Orthorhombic Fe2HgP2O8 from first principles

The starting structure is that of Pd2HgP2O8 (Fddd), with Pd replaced by Fe.

VASP relaxed the atoms and the lattice in PBE+U, with PBE PAW potentials (O, P, Fe_pv, Hg), a 520 eV cutoff, Gaussian smearing of 0.05 eV, U = 5.3 eV on Fe d and 4×4×4 k-points along the computed cell's own vectors. r2SCAN was run once at that geometry, with no U, from the same starting spins. The spins are collinear and spin–orbit coupling is left out, so no moment has an orbital part. An atom's moment is the part within a sphere round it, so the atoms' moments needn't add up to the cell's. In a test, such moments on V to Ni lay typically 0.2 to 0.4 μB from measured ordered moments. In a test, a search of spin orders like the one below ended with antiparallel spins for three in four known antiferromagnets, and with parallel ones for seven in eight ferromagnets.

Computing times, on virtual CPUs of a shared server
Method | k-points | Work | Runs | Total CPU time
PBE+U (VASP) | 4×4×4 | 1 cell of 26 atoms, relaxed | 6 | 8.8 h
r2SCAN (VASP) | 4×4×4 | 1 cell of 26 atoms, fixed geometry | 1 | 2 h
A total includes any relaxation, mostly from another method's geometry, and further runs for band edges, spin states, other properties or references, whose cells and meshes can differ.

The PBE+U formation energy is against the pure elements, each relaxed by the same method but with no U on Fe. It includes the fitted corrections of Wang et al. (2021) that the Materials Project uses: −0.687 eV for each O and −2.256 eV for each Fe. In a test on known compounds, such values lay typically 0.05 eV per atom from measured enthalpies, and over 0.18 in one case of ten. It doesn't show whether the crystal is stable against other compounds.

Property | Method and value
Net spin moment of the 26-atom cell | PBE+U gives 0.00 μB, r2SCAN gives 0.00 μB
Formation energy | PBE+U gives −2.070 eV/atom
Volume | PBE+U gives 12.90 Å³ per atom

In PBE+U the state given has antiparallel spins that cancel, and a gap at the computed k-points. Its spins started with sizes of 5 μB on Fe. The crystal was first relaxed from a start with parallel spins, and two other patterns of signs were then tried at that geometry. The lower lay 4 meV per atom of Fe below the first state, so it was relaxed in its turn and is the one given. The first had parallel spins, with a net moment of 16.00 μB for this cell. So small a difference leaves the true order open. The relaxation kept the symmetry of the atoms and their starting spins. Any distortions of under 0.02 Å were then averaged out.

The crystal is orthorhombic (Fddd). Its 26-atom cell in extended XYZ format, in Å:
26
Lattice="0 5.8165 8.1693 3.5299 0 8.1693 3.5299 5.8165 0" pbc="T T T"
O 3.019 8.801 6.547
O 3.019 2.832 9.792
O 4.041 8.801 9.792
O 4.041 2.832 6.547
O 2.276 5.741 5.707
O 2.276 5.892 10.632
O 4.784 5.741 10.632
O 4.784 5.892 5.707
O 5.251 4.178 8.371
O 5.251 7.455 7.967
O 1.809 4.178 7.967
O 1.809 7.455 8.371
O 3.574 4.546 3.883
O 3.574 7.087 12.456
O 3.486 4.546 12.456
O 3.486 7.087 3.883
P 5.295 8.725 15.613
P 5.295 8.725 8.895
P 3.53 5.816 4.81
P 3.53 5.816 11.528
Fe 2.647 1.454 6.127
Fe 2.647 4.362 2.042
Fe 0.882 1.454 2.042
Fe 0.882 4.362 6.127
Hg 5.295 8.725 12.254
Hg 3.53 5.816 8.169

Spin moments in μB, in the same order of atoms:
PBE+U: −0.03 −0.03 0.03 0.03 −0.03 −0.03 0.03 0.03 0.03 0.03 −0.03 −0.03 0.03 0.03 −0.03 −0.03 0.00 0.00 0.00 0.00 3.76 3.76 −3.76 −3.76 0.00 0.00
r2SCAN: −0.05 −0.05 0.05 0.05 −0.05 −0.05 0.05 0.05 0.05 0.05 −0.05 −0.05 0.05 0.05 −0.05 −0.05 0.00 0.00 0.00 0.00 3.69 3.69 −3.69 −3.69 0.00 0.00